Relaxed structures: SnCdSSe

Biaxial strain was applied to SnCdSSe in the (001) plane. Positive strain is tensile. Indices refer to the conventional cell of the ordered crystal (P2/m). On the tetragonal axes of the simpler crystal in which Cd and Sn aren't told apart, (001) is of the type {101}. The atoms and the rest of the lattice relaxed, so that the only stress is the imposed one.

SnCdSSe (P2/m), unstable to distortion according to a learned potential, relaxed in PBEsol (VASP):
{"group": "P2/m", "cell": {"a": 6.907, "b": 4.062, "c": 7.016, "beta": 109.89}, "sites": [["Cd", "1a", 0, 0, 0], ["Cd", "1f", 0, 0.5, 0.5], ["S", "2n", 0.2387, 0.5, 0.2438], ["Se", "2m", 0.2285, 0, 0.7449], ["Sn", "1e", 0.5, 0.5, 0], ["Sn", "1g", 0.5, 0, 0.5]]}

SnCdSSe (P2/m), unstable to distortion according to a learned potential, relaxed in LDA (GPAW):
{"group": "P2/m", "cell": {"a": 6.825, "b": 4.012, "c": 6.938, "beta": 109.91}, "sites": [["Cd", "1a", 0, 0, 0], ["Cd", "1f", 0, 0.5, 0.5], ["S", "2n", 0.237, 0.5, 0.2429], ["Se", "2m", 0.2274, 0, 0.7445], ["Sn", "1e", 0.5, 0.5, 0], ["Sn", "1g", 0.5, 0, 0.5]]}

SnCdSSe (P2/m), -0.8% biaxial strain in the (001) plane, relaxed in r2SCAN (VASP):
{"group": "P2/m", "cell": {"a": 6.95, "b": 4.061, "c": 7.13, "beta": 109.39}, "sites": [["Cd", "1a", 0, 0, 0], ["Cd", "1f", 0, 0.5, 0.5], ["S", "2n", 0.2389, 0.5, 0.244], ["Se", "2m", 0.229, 0, 0.7448], ["Sn", "1e", 0.5, 0.5, 0], ["Sn", "1g", 0.5, 0, 0.5]]}

SnCdSSe (P2/m), -0.8% biaxial strain in the (001) plane, relaxed in PBEsol (VASP):
{"group": "P2/m", "cell": {"a": 6.852, "b": 4.029, "c": 7.072, "beta": 109.66}, "sites": [["Cd", "1a", 0, 0, 0], ["Cd", "1f", 0, 0.5, 0.5], ["S", "2n", 0.239, 0.5, 0.2432], ["Se", "2m", 0.2284, 0, 0.745], ["Sn", "1e", 0.5, 0.5, 0], ["Sn", "1g", 0.5, 0, 0.5]]}

SnCdSSe (P2/m), -1.6% biaxial strain in the (001) plane, relaxed in r2SCAN (VASP):
{"group": "P2/m", "cell": {"a": 6.894, "b": 4.028, "c": 7.174, "beta": 109.1}, "sites": [["Cd", "1a", 0, 0, 0], ["Cd", "1f", 0, 0.5, 0.5], ["S", "2n", 0.2391, 0.5, 0.2439], ["Se", "2m", 0.229, 0, 0.7447], ["Sn", "1e", 0.5, 0.5, 0], ["Sn", "1g", 0.5, 0, 0.5]]}

SnCdSSe (P2/m), -1.6% biaxial strain in the (001) plane, relaxed in PBEsol (VASP):
{"group": "P2/m", "cell": {"a": 6.797, "b": 3.997, "c": 7.12, "beta": 109.38}, "sites": [["Cd", "1a", 0, 0, 0], ["Cd", "1f", 0, 0.5, 0.5], ["S", "2n", 0.2392, 0.5, 0.243], ["Se", "2m", 0.2284, 0, 0.745], ["Sn", "1e", 0.5, 0.5, 0], ["Sn", "1g", 0.5, 0, 0.5]]}

SnCdSSe (P2/m), -2.4% biaxial strain in the (001) plane, relaxed in r2SCAN (VASP):
{"group": "P2/m", "cell": {"a": 6.838, "b": 3.995, "c": 7.219, "beta": 108.81}, "sites": [["Cd", "1a", 0, 0, 0], ["Cd", "1f", 0, 0.5, 0.5], ["S", "2n", 0.2393, 0.5, 0.2438], ["Se", "2m", 0.2291, 0, 0.7447], ["Sn", "1e", 0.5, 0.5, 0], ["Sn", "1g", 0.5, 0, 0.5]]}

SnCdSSe (P2/m), -2.4% biaxial strain in the (001) plane, relaxed in PBEsol (VASP):
{"group": "P2/m", "cell": {"a": 6.742, "b": 3.964, "c": 7.167, "beta": 109.08}, "sites": [["Cd", "1a", 0, 0, 0], ["Cd", "1f", 0, 0.5, 0.5], ["S", "2n", 0.2394, 0.5, 0.2429], ["Se", "2m", 0.2284, 0, 0.745], ["Sn", "1e", 0.5, 0.5, 0], ["Sn", "1g", 0.5, 0, 0.5]]}

SnCdSSe (P2/m), -2.4% biaxial strain in the (001) plane, relaxed in LDA (GPAW):
{"group": "P2/m", "cell": {"a": 6.661, "b": 3.916, "c": 7.089, "beta": 109.05}, "sites": [["Cd", "1a", 0, 0, 0], ["Cd", "1f", 0, 0.5, 0.5], ["S", "2n", 0.2377, 0.5, 0.2424], ["Se", "2m", 0.2273, 0, 0.7445], ["Sn", "1e", 0.5, 0.5, 0], ["Sn", "1g", 0.5, 0, 0.5]]}

SnCdSSe (P2/m), -2.4% biaxial strain in the (001) plane, other dimensions held, relaxed in r2SCAN (VASP):
{"group": "P2/m", "cell": {"a": 6.838, "b": 3.995, "c": 7.064, "beta": 109.22}, "sites": [["Cd", "1a", 0, 0, 0], ["Cd", "1f", 0, 0.5, 0.5], ["S", "2n", 0.2389, 0.5, 0.2441], ["Se", "2m", 0.2298, 0, 0.745], ["Sn", "1e", 0.5, 0.5, 0], ["Sn", "1g", 0.5, 0, 0.5]]}

SnCdSSe (P2/m), -2.4% biaxial strain in the (001) plane, other dimensions held, relaxed in PBEsol (VASP):
{"group": "P2/m", "cell": {"a": 6.742, "b": 3.964, "c": 6.998, "beta": 109.46}, "sites": [["Cd", "1a", 0, 0, 0], ["Cd", "1f", 0, 0.5, 0.5], ["S", "2n", 0.2388, 0.5, 0.2434], ["Se", "2m", 0.2293, 0, 0.7452], ["Sn", "1e", 0.5, 0.5, 0], ["Sn", "1g", 0.5, 0, 0.5]]}
